Relaxed structures: Ir2CoNiSi4

Shear strain was applied to Ir2CoNiSi4 between [001] and [010]. The strain is the decrease of the right angle between them, in hundredths of a radian. Indices refer to the conventional cell of the ordered crystal (Pm). Only the atoms relaxed in the strained cells.

Ir2CoNiSi4 (Pm), +1.8% shear strain between [001] and [010], relaxed in PBE (VASP):
8
Lattice="-0.0182 -0.0002 -5.3385 -0.0298 -3.3156 0 -6.0558 -0.0545 0" pbc="T T T"
Ir -1.236 -1.671 -5.306
Si -3.487 -1.702 -4.358
Si -0.488 -0.013 -3.586
Co -1.82 -1.669 -2.653
Ir -4.232 -0.044 -2.69
Si -5.691 -1.7 -1.724
Si -2.596 -3.324 -1.03
Ni -4.866 -3.358 -0.008

Ir2CoNiSi4 (Pm), +3.6% shear strain between [001] and [010], relaxed in PBE (VASP):
8
Lattice="-0.0182 -0.0003 -5.3385 -0.0597 -3.3156 0 -6.0558 -0.109 0" pbc="T T T"
Ir -1.252 -1.683 -5.306
Si -3.503 -1.747 -4.357
Si -0.488 -0.026 -3.587
Co -1.834 -1.681 -2.653
Ir -4.233 -0.089 -2.69
Si -5.705 -1.741 -1.722
Si -2.626 -3.332 -1.031
Ni -4.895 -3.401 -0.008

Ir2CoNiSi4 (Pm), +5.4% shear strain between [001] and [010], relaxed in PBE (VASP):
8
Lattice="-0.0182 -0.0005 -5.3385 -0.0895 -3.3156 0 -6.0558 -0.1635 0" pbc="T T T"
Ir -1.269 -1.696 -5.306
Si -3.518 -1.792 -4.355
Si -0.488 -0.04 -3.589
Co -1.847 -1.693 -2.654
Ir -4.234 -0.133 -2.689
Si -5.72 -1.783 -1.719
Si -2.655 -3.339 -1.034
Ni -4.923 -3.444 -0.008
